Relaxed structures: Zr2Fe2AsI

Hydrostatic pressure was applied to Zr2Fe2AsI. The atoms and the lattice relaxed at each pressure.

Zr2Fe2AsI (R3m), at 2.5 GPa, relaxed in PBE (GPAW):
{"group": "R3m", "cell": {"a": 4.197, "c": 20.717}, "sites": [["As", "3a", 0, 0, 0.9997], ["Fe", "3a", 0, 0, 0.1239], ["Fe", "3a", 0, 0, 0.6261], ["I", "3a", 0, 0, 0.5003], ["Zr", "3a", 0, 0, 0.2568], ["Zr", "3a", 0, 0, 0.7432]]}

Zr2Fe2AsI (R3m), at 5 GPa, relaxed in PBE (GPAW):
{"group": "R3m", "cell": {"a": 4.175, "c": 20.598}, "sites": [["As", "3a", 0, 0, 0.0003], ["Fe", "3a", 0, 0, 0.374], ["Fe", "3a", 0, 0, 0.876], ["I", "3a", 0, 0, 0.4996], ["Zr", "3a", 0, 0, 0.2567], ["Zr", "3a", 0, 0, 0.7434]]}

Zr2Fe2AsI (R3m), at 10 GPa, relaxed in PBE (GPAW):
{"group": "R3m", "cell": {"a": 4.135, "c": 20.388}, "sites": [["As", "3a", 0, 0, 0.9997], ["Fe", "3a", 0, 0, 0.1241], ["Fe", "3a", 0, 0, 0.6258], ["I", "3a", 0, 0, 0.5004], ["Zr", "3a", 0, 0, 0.2564], ["Zr", "3a", 0, 0, 0.7436]]}
